Crystal record: YInGa3Al3N8 (Pm)

YInGa3Al3N8 was built from In2Ga3Al3N8 (Pm; itself made from GaN by substitution) by replacing 50% of the In by Y in an ordered pattern.

How was it computed?
Structure relaxed by PBEsol in the program Quantum ESPRESSO. Also run on that structure: the hybrid HSE06@PBE (GPAW). Relaxed separately: the machine-learned potential PET-OMat-S.

Computing times, on virtual CPUs of a shared server
Method | k-points | One run
PBEsol (Quantum ESPRESSO) | 3×7×3 | 3.3 min on 6 CPUs
TPSS (VASP) | 3×7×3 | not given
HSE06@PBE (GPAW) | 2×4×2 | not given
PET-OMat-S | n/a | under 1 s on 1 CPU
One run is the wall time to compute the 16-atom cell from scratch, at fixed geometry with those k-points, plus any analysis of its bands, orbitals and charges, which differs between methods.

Where are the atoms?
The crystal is monoclinic (Pm). Its primitive cell in extended XYZ format, in Å:
16
Lattice="0 -0.424 7.7527 3.2567 0 0 0 7.7491 0.0262" pbc="T T T"
N 0 1.906 4.731
N 1.628 0.817 2.327
N 1.628 -0.112 6.398
N 0 6.542 4.167
N 0 5.722 0.686
N 1.628 4.409 5.919
N 1.628 3.687 2.768
N 0 2.647 0.226
Al 0 0.575 3.349
Al 1.628 6.234 5.158
Al 1.628 2.471 1.33
Ga 1.628 2.958 4.544
Ga 0 0.971 6.408
Ga 0 4.017 7.025
Y 1.628 7.096 0.641
In 0 4.996 2.663

What does the calculation predict?
Property | Method and value
Band gap (eV) | PBEsol gives 1.90, HSE06@PBE gives 3.12
Formation energy (eV/atom) | PBEsol gives −0.904, PET-OMat-S gives −0.827
Volume per atom (Å³) | PBEsol gives 12.23, PET-OMat-S gives 12.57
Bulk modulus (GPa) | PET-OMat-S gives 154
Harmonic-mean electron mass (m_e) | PBEsol gives 0.224

In PBEsol the gap is indirect; the valence edge is mainly N p.

What is known of its stability?
At 0 K, PET-OMat-S finds no imaginary vibration in a supercell of 64 atoms.